Relaxed structures: Ga2Se3

In Ga2Se3, one Ga atom in 18 was replaced by Al or Cd. All runs used one cell of 45 atoms, in which the atoms and the lattice relaxed.

Ga2Se3 (Imm2), relaxed in r2SCAN+rVV10 (our DFT code):
{"group": "Imm2", "cell": {"a": 3.833, "b": 11.559, "c": 5.561}, "sites": [["Ga", "4d", 0, 0.3401, 0.0002], ["Se", "2b", 0, 0.5, 0.2565], ["Se", "4d", 0, 0.1587, 0.224]]}

Ga2Se3 (Imm2), relaxed in HSE12s (our DFT code):
{"group": "Imm2", "cell": {"a": 3.864, "b": 11.689, "c": 5.653}, "sites": [["Ga", "4d", 0, 0.1602, 0.0009], ["Se", "2a", 0, 0, 0.7539], ["Se", "4d", 0, 0.3371, 0.7697]]}

Ga2Se3 (Imm2), relaxed in HSE06 (VASP):
{"group": "Imm2", "cell": {"a": 3.862, "b": 11.69, "c": 5.652}, "sites": [["Ga", "4d", 0, 0.1601, 0.0005], ["Se", "2a", 0, 0, 0.7525], ["Se", "4d", 0, 0.3378, 0.7708]]}

Ga2Se3 (Imm2), relaxed in LDA (CP2K):
{"group": "Imm2", "cell": {"a": 3.8, "b": 11.411, "c": 5.477}, "sites": [["Ga", "4d", 0, 0.3396, 0.001], ["Se", "2b", 0, 0.5, 0.2655], ["Se", "4d", 0, 0.1543, 0.2188]]}

Al substituting for Ga in Ga2Se3 (Imm2), 1 in 18, relaxed in r2SCAN (our DFT code):
45
Lattice="11.5673 0 0 0 11.6511 -0.0006 -5.7837 -5.826 8.452" pbc="T T T"
Ga 3.853 1.868 0.001
Ga 7.714 1.868 0.001
Ga 0 9.786 0.002
Ga 3.858 9.786 0.003
Ga 7.71 9.786 0.003
Se 1.926 5.83 1.409
Se 5.784 5.804 1.431
Se 9.642 5.83 1.409
Se 1.925 1.877 1.532
Se 5.784 1.897 1.531
Se 9.642 1.877 1.532
Se 1.928 9.777 1.534
Se 5.784 9.773 1.537
Se 9.639 9.777 1.534
Ga -1.925 3.962 2.812
Ga 1.925 3.962 2.812
Al 5.784 3.95 2.83
Ga -1.927 7.695 2.819
Ga 1.927 7.695 2.819
Ga 5.784 7.684 2.815
Se 0 0.001 4.229
Se 3.857 0.001 4.229
Se 7.711 0.001 4.229
Se 3.864 3.936 4.336
Se 7.703 3.936 4.336
Se 0 3.951 4.349
Se 3.855 7.701 4.349
Se 7.712 7.701 4.349
Se 0 7.703 4.352
Ga -3.855 -1.868 5.633
Ga 0 -1.865 5.637
Ga 3.855 -1.868 5.633
Ga -3.856 1.863 5.641
Ga 0 1.868 5.636
Ga 3.856 1.863 5.641
Se -1.928 5.827 7.047
Se 1.928 5.827 7.047
Se 5.784 5.824 7.043
Se -1.93 -1.875 7.167
Se 1.93 -1.875 7.167
Se 5.784 -1.877 7.165
Se -1.927 1.878 7.169
Se 1.927 1.878 7.169
Se 5.784 1.876 7.172
Ga 5.784 -3.96 8.448

Al substituting for Ga in Ga2Se3 (Imm2), 1 in 18, relaxed in PBEsol (our DFT code):
45
Lattice="11.4794 0 0 0 11.5215 0.0001 -5.7397 -5.7606 8.3154" pbc="T T T"
Se 5.74 5.74 1.34
Se 1.911 5.767 1.321
Se 9.569 5.767 1.321
Se 1.911 1.8 1.545
Se 5.74 1.817 1.545
Se 9.569 1.8 1.545
Se 1.913 9.725 1.547
Se 9.566 9.725 1.547
Se 5.74 9.717 1.551
Ga 1.91 3.918 2.761
Al 5.74 3.909 2.779
Ga 9.569 3.918 2.761
Ga -1.912 7.609 2.769
Ga 1.912 7.609 2.769
Ga 5.74 7.597 2.766
Se 0 0.001 4.096
Se 3.828 0 4.096
Se 7.651 0 4.096
Se 3.833 3.949 4.306
Se 7.646 3.949 4.306
Se 0 3.964 4.315
Se 0 7.562 4.32
Se 3.826 7.559 4.318
Se 7.654 7.559 4.318
Ga 0 -1.843 5.541
Ga 3.826 -1.847 5.537
Ga 7.654 -1.847 5.537
Ga -3.827 1.841 5.545
Ga 0 1.847 5.539
Ga 3.827 1.841 5.545
Se -1.913 5.764 6.869
Se 1.913 5.764 6.869
Se 5.74 5.759 6.865
Se -1.915 -1.797 7.089
Se 1.915 -1.797 7.089
Se 5.74 -1.801 7.087
Se -1.913 1.802 7.09
Se 1.913 1.802 7.09
Se 5.74 1.799 7.095
Ga -1.916 -3.913 8.312
Ga 1.916 -3.913 8.312
Ga 5.74 -3.916 8.307
Ga -1.911 3.918 8.313
Ga 1.911 3.918 8.313
Ga 5.74 3.917 8.313

Al substituting for Ga in Ga2Se3 (Imm2), 1 in 18, relaxed in r2SCAN+rVV10 (our DFT code):
45
Lattice="11.4991 0 0 0 11.5603 -0.0003 -5.7496 -5.7803 8.3437" pbc="T T T"
Ga 0 9.713 0.001
Ga 3.835 9.713 0.001
Ga 7.664 9.713 0.001
Se 1.914 5.785 1.353
Se 5.75 5.76 1.374
Se 9.585 5.785 1.353
Se 1.914 1.835 1.533
Se 9.585 1.835 1.533
Se 5.75 1.854 1.532
Se 1.917 9.728 1.535
Se 5.75 9.724 1.538
Se 9.583 9.728 1.535
Ga -1.913 3.934 2.775
Ga 1.913 3.934 2.775
Al 5.75 3.924 2.792
Ga -1.916 7.632 2.781
Ga 1.916 7.632 2.781
Ga 5.75 7.622 2.777
Se 0 0.001 4.137
Se 3.834 0.001 4.137
Se 7.665 0.001 4.137
Se 0 3.947 4.315
Se 3.84 3.933 4.303
Se 7.659 3.933 4.303
Se 0 7.616 4.317
Se 3.833 7.614 4.315
Se 7.666 7.614 4.315
Ga 3.832 -1.85 5.559
Ga 7.667 -1.85 5.559
Ga 0 -1.847 5.563
Ga -3.832 1.845 5.567
Ga 0 1.85 5.562
Ga 3.832 1.845 5.567
Se -1.917 5.782 6.918
Se 1.917 5.782 6.918
Se 5.75 5.778 6.915
Se -1.918 -1.833 7.096
Se 1.918 -1.833 7.096
Se 5.75 -1.836 7.094
Se -1.916 1.836 7.099
Se 1.916 1.836 7.099
Se 5.75 1.834 7.101
Ga -1.919 -3.93 8.342
Ga 1.919 -3.93 8.342
Ga 5.75 -3.932 8.338

Al substituting for Ga in Ga2Se3 (Imm2), 1 in 18, relaxed in HSE12s (our DFT code):
45
Lattice="11.589 0 0 0 11.6879 -0.0005 -5.7945 -5.8443 8.4816" pbc="T T T"
Ga 0 1.873 0.001
Ga 3.861 1.875 0.006
Ga 7.728 1.875 0.006
Ga 0 9.817 0.006
Ga 3.864 9.817 0.007
Ga 7.725 9.817 0.007
Se 1.93 5.849 1.433
Se 9.659 5.849 1.433
Se 1.929 1.905 1.524
Se 5.794 1.925 1.524
Se 9.66 1.905 1.524
Se 5.794 5.818 1.457
Se 1.932 9.787 1.525
Se 5.794 9.778 1.528
Se 9.657 9.787 1.525
Ga -1.93 3.975 2.827
Ga 1.93 3.975 2.827
Al 5.794 3.961 2.843
Ga -1.931 7.719 2.833
Ga 1.931 7.719 2.833
Ga 5.794 7.706 2.83
Se 0 0.001 4.263
Se 3.864 0 4.263
Se 7.725 0 4.263
Se 0 3.943 4.349
Se 3.874 3.928 4.337
Se 7.715 3.928 4.337
Se 0 7.749 4.353
Se 3.862 7.746 4.351
Se 7.727 7.746 4.351
Ga -3.863 -1.874 5.657
Ga 0 -1.87 5.661
Ga 3.863 -1.874 5.657
Ga -3.864 1.87 5.663
Ga 0 1.874 5.659
Ga 3.864 1.87 5.663
Se -1.93 5.846 7.093
Se 1.93 5.846 7.093
Se 5.794 5.843 7.088
Se -1.933 -1.902 7.178
Se 1.933 -1.902 7.178
Se 5.794 -1.904 7.177
Se -1.931 1.906 7.178
Se 1.931 1.906 7.178
Se 5.794 1.903 7.183

Al substituting for Ga in Ga2Se3 (Imm2), 1 in 18, relaxed in HSE06 (VASP):
45
Lattice="11.5853 0 0 0 11.6883 -0.0039 -5.7927 -5.847 8.481" pbc="T T T"
Ga 3.86 1.875 0.003
Ga 7.726 1.875 0.003
Ga 0 9.819 0.002
Ga 3.863 9.819 0.002
Ga 7.722 9.819 0.002
Se 1.929 5.849 1.423
Se 5.793 5.815 1.448
Se 9.656 5.849 1.423
Se 1.929 1.897 1.528
Se 5.793 1.917 1.529
Se 9.657 1.897 1.528
Se 1.931 9.795 1.528
Se 5.793 9.785 1.531
Se 9.654 9.795 1.528
Ga 1.93 3.976 2.822
Al 5.793 3.96 2.84
Ga 9.655 3.976 2.822
Ga -1.93 7.719 2.828
Ga 1.93 7.719 2.828
Ga 5.793 7.703 2.824
Se 0 0 4.255
Se 3.863 -0.002 4.255
Se 7.722 -0.002 4.255
Se 3.874 3.934 4.34
Se 7.712 3.934 4.34
Se 0 3.95 4.352
Se 0 7.742 4.355
Se 3.861 7.737 4.353
Se 7.724 7.737 4.353
Ga -3.861 -1.875 5.655
Ga 0 -1.87 5.659
Ga 3.861 -1.875 5.655
Ga -3.863 1.867 5.659
Ga 0 1.873 5.654
Ga 3.863 1.867 5.659
Se -1.93 5.843 7.081
Se 1.93 5.843 7.081
Se 5.793 5.84 7.076
Se -1.933 -1.896 7.184
Se 1.933 -1.896 7.184
Se 5.793 -1.899 7.182
Se -1.931 1.896 7.182
Se 1.931 1.896 7.182
Se 5.793 1.894 7.186
Ga -5.793 -3.975 8.479

Al substituting for Ga in Ga2Se3 (Imm2), 1 in 18, relaxed in LDA (CP2K):
45
Lattice="11.3978 0 0 0 11.4112 0.0008 -5.6989 -5.705 8.2171" pbc="T T T"
Se 1.896 5.712 1.283
Se 5.699 5.681 1.306
Se 9.502 5.712 1.283
Se 1.897 1.762 1.539
Se 5.699 1.781 1.541
Se 9.501 1.762 1.539
Se 5.699 9.644 1.546
Se 1.9 9.653 1.542
Se 9.498 9.653 1.542
Ga 1.896 3.878 2.727
Al 5.699 3.87 2.745
Ga 9.502 3.878 2.727
Ga -1.898 7.54 2.736
Ga 1.898 7.54 2.736
Ga 5.699 7.527 2.735
Se 0 0.003 4.024
Se 3.801 -0.001 4.024
Se 7.597 -0.001 4.024
Se 0 3.948 4.277
Se 3.808 3.931 4.265
Se 7.59 3.931 4.265
Se 0 7.469 4.283
Se 3.798 7.465 4.281
Se 7.6 7.465 4.281
Ga 0 -1.827 5.475
Ga 3.798 -1.832 5.47
Ga 7.6 -1.832 5.47
Ga -3.8 1.826 5.478
Ga 0 1.833 5.473
Ga 3.8 1.826 5.478
Se -1.9 5.71 6.767
Se 1.9 5.71 6.767
Se 5.699 5.704 6.761
Se -1.902 -1.758 7.018
Se 1.902 -1.758 7.018
Se 5.699 -1.762 7.015
Se -1.899 1.764 7.019
Se 1.899 1.764 7.019
Se 5.699 1.76 7.023
Ga -1.902 -3.871 8.213
Ga 1.902 -3.871 8.213
Ga 5.699 -3.876 8.207
Ga -1.898 3.878 8.215
Ga 1.898 3.878 8.215
Ga 5.699 3.877 8.214

Cd substituting for Ga in Ga2Se3 (Imm2), 1 in 18, relaxed in r2SCAN (our DFT code):
45
Lattice="11.5089 0 0 0 11.7213 -0.0014 -5.7544 -5.8616 8.5194" pbc="T T T"
Ga 0 1.883 0.021
Se 5.754 6.098 1.275
Se 5.754 1.787 1.475
Se 1.936 1.886 1.527
Se 9.573 1.886 1.527
Se 1.939 5.819 1.469
Se 9.57 5.819 1.469
Se 1.924 9.808 1.525
Se 9.584 9.808 1.525
Se 5.754 9.961 1.524
Cd 5.754 4.065 2.803
Ga 1.93 7.735 2.836
Ga 9.579 7.735 2.836
Ga 5.754 7.857 2.765
Ga -1.937 3.93 2.899
Ga 1.937 3.93 2.899
Se 0 -0.011 4.288
Se 3.834 0.016 4.297
Se 7.675 0.016 4.297
Se 0 3.924 4.388
Se 0 7.745 4.364
Se 3.86 7.787 4.352
Se 7.649 7.787 4.352
Se 3.729 3.998 4.496
Se 7.78 3.998 4.496
Ga -3.829 -1.877 5.685
Ga 0 -1.901 5.68
Ga 3.829 -1.877 5.685
Ga -3.803 1.917 5.691
Ga 0 1.862 5.715
Ga 3.803 1.917 5.691
Se -1.975 5.831 7.062
Se 1.975 5.831 7.062
Se 5.754 5.859 7.126
Se -1.912 -1.928 7.219
Se 1.912 -1.928 7.219
Se 5.754 -1.904 7.221
Se 5.754 1.893 7.21
Se -1.911 1.852 7.261
Se 1.911 1.852 7.261
Ga -1.883 -4.033 8.501
Ga 1.883 -4.033 8.501
Ga -1.905 3.969 8.495
Ga 1.905 3.969 8.495
Ga 5.754 3.956 8.512

Cd substituting for Ga in Ga2Se3 (Imm2), 1 in 18, relaxed in PBEsol (our DFT code):
45
Lattice="11.4098 0 0 0 11.5864 0.0019 -5.7049 -5.7918 8.3754" pbc="T T T"
Ga 0 1.862 0.014
Se 5.705 6.014 1.193
Se 1.92 5.756 1.377
Se 9.49 5.756 1.377
Se 5.705 1.712 1.501
Se 1.918 1.81 1.543
Se 9.492 1.81 1.543
Se 1.908 9.753 1.541
Se 9.502 9.753 1.541
Se 5.705 9.889 1.54
Cd 5.705 4.01 2.744
Ga 5.705 7.752 2.717
Ga -1.922 3.894 2.843
Ga 1.922 3.894 2.843
Ga 1.912 7.645 2.786
Ga 9.498 7.645 2.786
Se 0 -0.01 4.15
Se 3.802 0.019 4.157
Se 7.608 0.019 4.157
Se 0 7.598 4.335
Se 3.828 7.639 4.321
Se 7.582 7.639 4.321
Se 0 3.939 4.354
Se 3.708 4.014 4.451
Se 7.702 4.014 4.451
Ga -3.797 -1.853 5.584
Ga 0 -1.878 5.58
Ga 3.797 -1.853 5.584
Ga 0 1.842 5.613
Ga -3.772 1.901 5.587
Ga 3.772 1.901 5.587
Se -1.966 5.769 6.887
Se 1.966 5.769 6.887
Se 5.705 5.794 6.942
Se -1.895 -1.848 7.139
Se 1.895 -1.848 7.139
Se 5.705 -1.821 7.139
Se 5.705 1.818 7.123
Se -1.899 1.777 7.174
Se 1.899 1.777 7.174
Ga -1.868 -3.984 8.359
Ga 1.868 -3.984 8.359
Ga -1.888 3.923 8.35
Ga 1.888 3.923 8.35
Ga 5.705 3.914 8.366

Cd substituting for Ga in Ga2Se3 (Imm2), 1 in 18, relaxed in r2SCAN+rVV10 (our DFT code):
45
Lattice="11.4379 0 0 0 11.6274 -0.0005 -5.719 -5.8141 8.4073" pbc="T T T"
Ga 0 1.864 0.019
Se 5.719 6.044 1.22
Se 1.926 5.775 1.408
Se 9.512 5.775 1.408
Se 5.719 1.743 1.486
Se 1.923 1.843 1.531
Se 9.515 1.843 1.531
Se 1.913 9.758 1.527
Se 9.525 9.758 1.527
Se 5.719 9.896 1.526
Ga 5.719 7.781 2.732
Cd 5.719 4.033 2.76
Ga 1.918 7.669 2.798
Ga 9.52 7.669 2.798
Ga -1.926 3.907 2.857
Ga 1.926 3.907 2.857
Se 0 -0.012 4.191
Se 3.811 0.013 4.199
Se 7.627 0.013 4.199
Se 0 7.655 4.331
Se 3.836 7.693 4.32
Se 7.602 7.693 4.32
Se 0 3.923 4.351
Se 3.71 3.995 4.456
Se 7.728 3.995 4.456
Ga -3.806 -1.859 5.61
Ga 0 -1.882 5.605
Ga 3.806 -1.859 5.61
Ga 0 1.845 5.634
Ga -3.783 1.899 5.608
Ga 3.783 1.899 5.608
Se -1.957 5.791 6.938
Se 1.957 5.791 6.938
Se 5.719 5.813 6.993
Se -1.9 -1.882 7.149
Se 1.9 -1.882 7.149
Se 5.719 -1.859 7.15
Se 5.719 1.849 7.134
Se -1.903 1.814 7.179
Se 1.903 1.814 7.179
Ga -1.871 -4 8.394
Ga 1.871 -4 8.394
Ga -1.893 3.94 8.382
Ga 1.893 3.94 8.382
Ga 5.719 3.929 8.398

Cd substituting for Ga in Ga2Se3 (Imm2), 1 in 18, relaxed in HSE06 (our DFT code):
45
Lattice="11.5491 0 0 0 11.7763 0.0008 -5.7745 -5.8876 8.573" pbc="T T T"
Ga 0 1.89 0.019
Se 5.775 6.112 1.325
Se 5.775 1.809 1.463
Se 1.944 1.913 1.519
Se 9.605 1.913 1.519
Se 1.965 5.85 1.506
Se 9.584 5.85 1.506
Se 1.932 9.842 1.521
Se 9.617 9.842 1.521
Se 5.775 9.996 1.519
Cd 5.775 4.058 2.847
Ga 5.775 7.91 2.791
Ga -1.944 3.938 2.921
Ga 1.944 3.938 2.921
Ga 1.938 7.787 2.858
Ga 9.611 7.787 2.858
Se 0 -0.007 4.332
Se 3.847 0.02 4.347
Se 7.702 0.02 4.347
Se 0 3.927 4.403
Se 0 7.802 4.377
Se 3.874 7.847 4.368
Se 7.675 7.847 4.368
Se 3.737 3.998 4.523
Se 7.812 3.998 4.523
Ga -3.845 -1.877 5.725
Ga 0 -1.902 5.713
Ga 3.845 -1.877 5.725
Ga -3.814 1.919 5.738
Ga 3.814 1.919 5.738
Ga 0 1.867 5.754
Se -1.986 5.856 7.117
Se 1.986 5.856 7.117
Se -1.918 -1.958 7.248
Se 1.918 -1.958 7.248
Se 5.775 1.921 7.25
Se 5.775 5.889 7.188
Se 5.775 -1.929 7.257
Se -1.911 1.877 7.304
Se 1.911 1.877 7.304
Ga -1.89 -4.057 8.546
Ga 1.89 -4.057 8.546
Ga -1.912 3.992 8.546
Ga 1.912 3.992 8.546
Ga 5.775 3.98 8.565

Cd substituting for Ga in Ga2Se3 (Imm2), 1 in 18, relaxed in LDA (CP2K):
45
Lattice="11.3314 0 0 0 11.4756 0.0037 -5.6657 -5.7351 8.2728" pbc="T T T"
Ga 0 1.845 0.011
Se 5.666 5.95 1.16
Se 1.906 5.704 1.335
Se 9.425 5.704 1.335
Se 5.666 1.67 1.501
Se 1.903 1.772 1.538
Se 9.428 1.772 1.538
Se 1.894 9.682 1.537
Se 9.437 9.682 1.537
Se 5.666 9.805 1.537
Cd 5.666 3.961 2.712
Ga 5.666 7.673 2.69
Ga -1.907 3.857 2.804
Ga 1.907 3.857 2.804
Ga 1.898 7.575 2.753
Ga 9.434 7.575 2.753
Se 0 -0.01 4.076
Se 3.776 0.019 4.081
Se 7.555 0.019 4.081
Se 0 3.925 4.312
Se 0 7.503 4.298
Se 3.8 7.544 4.285
Se 7.532 7.544 4.285
Se 3.681 4 4.408
Se 7.65 4 4.408
Ga 0 -1.862 5.511
Ga -3.77 -1.836 5.515
Ga 3.77 -1.836 5.515
Ga 0 1.828 5.543
Ga -3.747 1.886 5.517
Ga 3.747 1.886 5.517
Se -1.95 5.719 6.785
Se 1.95 5.719 6.785
Se 5.666 5.74 6.832
Se 5.666 1.781 7.047
Se -1.882 -1.806 7.067
Se 1.882 -1.806 7.067
Se 5.666 -1.78 7.065
Se -1.887 1.742 7.097
Se 1.887 1.742 7.097
Ga -1.875 3.885 8.25
Ga 1.875 3.885 8.25
Ga -1.855 -3.938 8.259
Ga 1.855 -3.938 8.259
Ga 5.666 3.876 8.263
